Hexagonal Pd7AuIn4 from first principles

Pd7AuIn4 was modelled from Ni7CuIn4 (P-6m2; itself made from Ni2In by substitution) by replacing Cu by Au, then replacing Ni by Pd.

How was it computed?
Structure relaxed by r2SCAN in the program VASP. Relaxed separately: PBEsol (VASP) and the machine-learned potential PET-OMat-S.

Computing times, on virtual CPUs of a shared Intel Xeon server
Method | k-points | One run
r2SCAN (VASP) | 9×9×3 | 2.2 min on 16 CPUs
PBEsol (VASP) | 9×9×3 | 2.4 min on 2 CPUs
SCAN (VASP) | 9×9×3 | 4.7 min on 16 CPUs
PET-OMat-S | n/a | under 1 s on 1 CPU
One run is the wall time to compute the 12-atom cell from scratch, at fixed geometry with those k-points, plus any analysis of its bands, orbitals and charges, which differs between methods.

A machine-learned potential finds that this structure, once disturbed, distorts and gains at least 34 meV per atom. Optical values are for the mean permittivity over polarisations, from direct transitions, broadened by 0.1 eV or more, and lack excitons, local fields and phonons. They have a k-mesh of their own (12×12×4), which can leave them a few per cent off. Free electrons have Gaussian fillings of 0.2 eV here, and an assumed damping of 0.1 eV. In tests on known metals, the reflectance of orange or red light was typically 5 points off, but up to 30 in coloured ones such as copper and gold. In tests on known crystals, the index and extinction at 193 nm were typically 0.1 off, and at times 0.6. The density of states is a broadened average over interpolated bands, and can be 20% or more from the value at the Fermi level itself.

Where are the atoms?
Hexagonal, P-6m2 (No. 187), with a = 4.560 Å, c = 11.342 Å
Pd 2g (0, 0, 0.1266), 2g (0, 0, 0.3757), 2h (1/3, 2/3, 0.2498), 1f (2/3, 1/3, 1/2)
Au 1e (2/3, 1/3, 0)
In 2i (2/3, 1/3, 0.2567), 1c (1/3, 2/3, 0), 1d (1/3, 2/3, 1/2)

What is known of its stability?
At 0 K, PET-OMat-S finds it unstable, with imaginary vibration at the zone centre (down to 33i cm⁻¹).

What does the calculation predict?
Property | r2SCAN | PBEsol | PET-OMat-S
Formation energy (eV/atom) | −0.485 | −0.451 | −0.443
Volume per atom (Å³) | 17.02 | 16.59 | 17.48
Reflectance at 589 nm (%) | 60.8 | 57.4 | n/a
Refractive index at 589 nm | 1.54 | 1.67 | n/a
Extinction coefficient at 193 nm | 1.62 | 1.68 | n/a
Bulk modulus (GPa) | n/a | n/a | 123
Density of states within 0.4 eV of E_F (states/eV per atom) | 0.34 | 0.36 | n/a

It has no band gap in r2SCAN.